Relaxed structures: GeSi2N4

In GeSi2N4, one N atom in 16 (site 5 of 8) was replaced by C, O or S. All runs used one cell of 28 atoms, in which the atoms and the lattice relaxed.

C substituting for N (site 5 of 8) in GeSi2N4 (Pm), 1 in 16, spin-polarized, relaxed in PBEsol (VASP):
28
Lattice="0 -5.9649 0 7.8304 0 -0.0148 -3.9279 2.9825 6.7236" pbc="T T T"
N 5.338 -2.982 0.278
N 5.338 -0.001 0.278
Si 5.342 -4.474 1.175
Si 5.323 -1.491 1.189
Si 2.265 -4.474 1.543
Si 2.265 -1.491 1.551
N 1.402 -2.985 2.012
N 1.402 0.003 2.012
N 3.907 -4.474 2.14
N -1.05 -4.474 2.207
N -1.049 -1.491 2.193
N 3.892 -1.491 2.182
Si -0.24 -2.98 2.709
Si -0.24 -0.003 2.709
Ge 4.212 1.491 3.939
Ge 4.158 -1.491 3.994
N -0.091 -2.964 4.447
N -0.091 -0.018 4.447
N 5.051 -2.975 4.523
N 5.051 -0.007 4.523
C 2.498 1.491 4.649
N 2.487 -1.491 4.694
Ge 1.589 -2.965 5.169
Ge 1.589 -0.018 5.169
Si -1.407 -2.979 5.572
Si -1.407 -0.004 5.572
N -1.455 -1.491 6.522
N -1.444 1.491 6.524

O substituting for N (site 5 of 8) in GeSi2N4 (Pm), 1 in 16, spin-polarized, relaxed in PBEsol (VASP):
28
Lattice="0 -5.9212 0 7.8314 0 0.0132 -3.9043 2.9606 6.7665" pbc="T T T"
N 5.391 -2.95 0.312
N 5.391 -0.011 0.312
Si 5.374 -4.441 1.19
Si 5.338 -1.48 1.24
Si 2.266 -4.441 1.568
Si 2.266 -1.48 1.574
N 1.401 -2.964 2.039
N 1.401 0.003 2.039
N 3.924 -4.441 2.14
N -1.05 -1.48 2.232
N 3.895 -1.48 2.223
N -1.061 -4.441 2.258
Si -0.233 -2.954 2.746
Si -0.233 -0.007 2.746
Ge 4.333 1.48 3.907
Ge 4.131 -1.48 4.045
N -0.098 -2.939 4.485
N -0.098 -0.022 4.485
O 2.612 1.48 4.542
N 5.04 -2.946 4.609
N 5.04 -0.015 4.609
N 2.457 -1.48 4.741
Ge 1.58 -2.996 5.232
Ge 1.58 0.036 5.232
Si -1.404 -2.952 5.622
Si -1.404 -0.008 5.622
N -1.441 -1.48 6.585
N -1.422 1.48 6.583

S substituting for N (site 5 of 8) in GeSi2N4 (Pm), 1 in 16, spin-polarized, relaxed in PBEsol (VASP):
28
Lattice="0 -5.9979 0 7.8964 0 0.0248 -3.9264 2.999 6.8396" pbc="T T T"
N 5.592 -2.98 0.399
N 5.592 -0.019 0.399
Si 5.484 -4.498 1.255
Si 5.48 -1.499 1.292
Si 2.297 -4.498 1.583
Si 2.301 -1.499 1.575
N 1.418 -2.993 2.012
N 1.418 -0.006 2.012
N 3.991 -4.498 2.158
N 3.973 -1.499 2.184
N -1.038 -4.498 2.333
N -1.016 -1.499 2.328
Si -0.193 -2.995 2.802
Si -0.193 -0.004 2.802
Ge 4.437 1.499 3.939
Ge 4.218 -1.499 4.015
S 2.319 1.499 4.463
N -0.139 -3.01 4.553
N 2.514 -1.499 4.588
N -0.139 0.011 4.553
N 5.078 -2.979 4.66
N 5.078 -0.02 4.66
Ge 1.452 -2.73 5.438
Ge 1.452 -0.269 5.438
Si -1.448 -2.995 5.683
Si -1.448 -0.004 5.683
N -1.446 1.499 6.641
N -1.455 -1.499 6.651
